Relaxed structures: YAlSi

Superlattices of YAlSi and YAlGe were built with (001) interfaces. Each has n planes of Si and then n of Ge, and n was varied. Each stands free: its atoms and lattice relaxed, so the two kinds of layer share one in-plane lattice. The two pure crystals are given unstrained, in the same structure.

Y2Al2SiGe (C2/m), 2 + 2 superlattice, relaxed in PBE (Quantum ESPRESSO):
{"group": "C2/m", "cell": {"a": 10.388, "b": 4.035, "c": 11.498, "beta": 90.01}, "sites": [["Al", "2a", 0, 0, 0], ["Al", "2c", 0, 0, 0.5], ["Al", "4i", 0.0017, 0, 0.7532], ["Ge", "4i", 0.1047, 0.5, 0.3742], ["Si", "4i", 0.1003, 0.5, 0.876], ["Y", "4i", 0.1904, 0.5, 0.6267], ["Y", "4i", 0.1941, 0.5, 0.1235]]}

YAlGe (Cmcm), relaxed in PBE (Quantum ESPRESSO):
{"group": "Cmcm", "cell": {"a": 4.067, "b": 10.459, "c": 5.781}, "sites": [["Al", "4a", 0, 0, 0], ["Ge", "4c", 0, 0.3942, 0.25], ["Y", "4c", 0, 0.3105, 0.75]]}
